Relaxed structures: Fe2Mo

In Fe2Mo, every Fe atom was replaced by V, Mn or Ni. Each began in the structure of Fe2Mo, and the atoms and the lattice relaxed within its symmetry.

Mn2Mo (P63/mmc), relaxed in PBEsol (VASP):
{"group": "P6_3/mmc", "cell": {"a": 4.652, "c": 7.658}, "sites": [["Mn", "2a", 0, 0, 0], ["Mn", "6h", 0.1718, 0.3435, 0.75], ["Mo", "4f", "1/3", "2/3", 0.0651]]}

Ni2Mo (P63/mmc), relaxed in PBEsol (VASP):
{"group": "P6_3/mmc", "cell": {"a": 4.634, "c": 7.621}, "sites": [["Mo", "4f", "1/3", "2/3", 0.0579], ["Ni", "2a", 0, 0, 0], ["Ni", "6h", 0.1691, 0.3382, 0.75]]}

V2Mo (P63/mmc), held on the lattice of Fe2Mo, relaxed in PBEsol (VASP):
{"group": "P6_3/mmc", "cell": {"a": 4.613, "c": 7.636}, "sites": [["Mo", "4f", "1/3", "2/3", 0.0593], ["V", "2a", 0, 0, 0], ["V", "6h", 0.1705, 0.341, 0.75]]}
